Relaxed structures: Ga7Te10

In Ga7Te10, one Te atom in 20 (site 1 of 5) was replaced by Cl, Sb or I. All runs used one cell of 34 atoms, in which the atoms and the lattice relaxed.

Cl substituting for Te (site 1 of 5) in Ga7Te10 (R32), 1 in 20, relaxed in r2SCAN (VASP):
34
Lattice="7.185 4.2216 6.1147 -7.1482 4.2312 6.0648 0.0269 -8.4513 6.0886" pbc="T T T"
Te 0.024 0.029 3.145
Ga -1.958 1.469 4.233
Ga -0.202 -2.382 4.298
Ga 2.27 0.966 4.284
Te -1.267 -6.243 6.144
Te -2.392 0.677 6.765
Te 1.713 1.699 6.819
Te 0.554 -2.405 6.865
Ga -1.301 -4.163 7.641
Ga -2.942 3.134 7.61
Ga 4.055 0.929 7.754
Te -0.651 4.54 7.822
Ga -0.055 -0.011 7.922
Te -3.694 -2.985 8.056
Te 4.466 -1.71 8.057
Te -5.853 0.009 9.318
Te 2.896 5.268 9.26
Te 3.345 -5.257 9.494
Te -0.71 -4.628 10.221
Te -3.514 2.917 10.225
Te 4.337 1.691 10.341
Ga 0.007 -0.006 10.424
Ga -1.125 4.071 10.412
Ga -2.934 -3.204 10.628
Ga 4.252 -0.973 10.614
Te 0.733 2.412 11.333
Te 1.806 -1.73 11.43
Te -2.344 -0.734 11.499
Te -4.685 -4.146 12.255
Te -1.066 5.942 12.285
Ga -0.284 3.63 13.534
Ga -1.866 -1.605 13.968
Ga 2.264 -1.101 13.984
Cl 0.057 -0.326 14.679

Cl substituting for Te (site 1 of 5) in Ga7Te10 (R32), 1 in 20, relaxed in PBEsol (GPAW):
34
Lattice="7.0207 4.0978 6.0316 -6.9928 4.0931 6.0015 0.0099 -8.2228 6.0385" pbc="T T T"
Te 0.027 -0.007 3.039
Ga 2.21 0.969 4.238
Ga -1.957 1.38 4.187
Ga -0.144 -2.378 4.27
Te -2.424 0.555 6.688
Te 1.627 1.737 6.743
Te 0.668 -2.392 6.805
Ga -2.923 3.027 7.534
Ga -1.22 -4.119 7.585
Ga 3.956 0.943 7.689
Te -0.614 4.41 7.657
Ga -0.07 -0.035 7.829
Te -3.593 -2.878 7.874
Te 4.343 -1.706 7.878
Te 2.7 5.073 9.212
Te -5.652 -0.157 9.273
Te 3.266 -5.006 9.479
Te -0.691 -4.513 10.198
Te -3.423 2.792 10.167
Ga -0.03 -0.018 10.319
Te 4.224 1.608 10.297
Ga -1.062 4.033 10.275
Ga -2.95 -3.114 10.489
Ga 4.158 -1.061 10.476
Te 0.808 2.36 11.189
Te 1.705 -1.819 11.269
Te -2.41 -0.629 11.355
Te -4.695 -3.956 12.196
Te 5.765 -2.144 12.166
Te -1 5.851 12.207
Ga -0.254 3.497 13.373
Ga -1.899 -1.539 13.785
Ga 2.194 -1.106 13.779
Cl 0.031 -0.244 14.476

Sb substituting for Te (site 1 of 5) in Ga7Te10 (R32), 1 in 20, relaxed in r2SCAN (VASP):
{"group": "R3", "cell": {"a": 14.636, "c": 17.886}, "sites": [["Ga", "3a", 0, 0, 0.4307], ["Ga", "3a", 0, 0, 0.5698], ["Ga", "9b", 0.009, 0.4173, 0.2491], ["Ga", "9b", 0.0706, 0.1824, 0.7749], ["Ga", "9b", 0.0836, 0.3419, 0.0839], ["Ga", "9b", 0.19, 0.0717, 0.2291], ["Sb", "3a", 0, 0, 0.8444], ["Te", "3a", 0, 0, 0.1665], ["Te", "9b", 0.0021, 0.1774, 0.9984], ["Te", "9b", 0.0296, 0.4675, 0.8942], ["Te", "9b", 0.0576, 0.8687, 0.6306], ["Te", "9b", 0.0937, 0.7539, 0.8267], ["Te", "9b", 0.1325, 0.3633, 0.4392], ["Te", "9b", 0.1892, 0.133, 0.3701]]}

Sb substituting for Te (site 1 of 5) in Ga7Te10 (R32), 1 in 20, relaxed in PBEsol (GPAW):
{"group": "R3", "cell": {"a": 14.311, "c": 17.619}, "sites": [["Ga", "3a", 0, 0, 0.4302], ["Ga", "3a", 0, 0, 0.5701], ["Ga", "9b", 0.0058, 0.4191, 0.2492], ["Ga", "9b", 0.075, 0.1834, 0.7747], ["Ga", "9b", 0.0852, 0.3388, 0.0841], ["Ga", "9b", 0.1911, 0.0752, 0.23], ["Sb", "3a", 0, 0, 0.8487], ["Te", "3a", 0, 0, 0.1632], ["Te", "9b", 0.0026, 0.1687, 0.9982], ["Te", "9b", 0.029, 0.468, 0.8979], ["Te", "9b", 0.05, 0.8594, 0.6303], ["Te", "9b", 0.0861, 0.7438, 0.8246], ["Te", "9b", 0.1335, 0.3639, 0.436], ["Te", "9b", 0.191, 0.7155, 0.0375]]}

I substituting for Te (site 1 of 5) in Ga7Te10 (R32), 1 in 20, relaxed in r2SCAN (VASP):
{"group": "R3", "cell": {"a": 14.611, "c": 18.161}, "sites": [["Ga", "3a", 0, 0, 0.4327], ["Ga", "3a", 0, 0, 0.5699], ["Ga", "9b", 0.0053, 0.414, 0.2474], ["Ga", "9b", 0.0844, 0.34, 0.0852], ["Ga", "9b", 0.0864, 0.2142, 0.7633], ["Ga", "9b", 0.1909, 0.0771, 0.2332], ["I", "3a", 0, 0, 0.8163], ["Te", "3a", 0, 0, 0.1718], ["Te", "9b", 0.0009, 0.5862, 0.5067], ["Te", "9b", 0.0331, 0.4669, 0.8944], ["Te", "9b", 0.056, 0.864, 0.6253], ["Te", "9b", 0.1328, 0.3649, 0.4382], ["Te", "9b", 0.1581, 0.4866, 0.6693], ["Te", "9b", 0.1894, 0.1348, 0.3735]]}

I substituting for Te (site 1 of 5) in Ga7Te10 (R32), 1 in 20, relaxed in PBEsol (GPAW):
{"group": "R3", "cell": {"a": 14.206, "c": 17.987}, "sites": [["Ga", "3a", 0, 0, 0.4325], ["Ga", "3a", 0, 0, 0.5704], ["Ga", "9b", 0.0006, 0.4165, 0.2455], ["Ga", "9b", 0.0858, 0.3367, 0.0858], ["Ga", "9b", 0.09, 0.2177, 0.7597], ["Ga", "9b", 0.1924, 0.0807, 0.2334], ["I", "3a", 0, 0, 0.8168], ["Te", "3a", 0, 0, 0.1661], ["Te", "9b", 0.0095, 0.5972, 0.5121], ["Te", "9b", 0.0314, 0.467, 0.898], ["Te", "9b", 0.0468, 0.853, 0.6238], ["Te", "9b", 0.1353, 0.3643, 0.4331], ["Te", "9b", 0.1708, 0.4902, 0.6736], ["Te", "9b", 0.189, 0.7135, 0.0396]]}
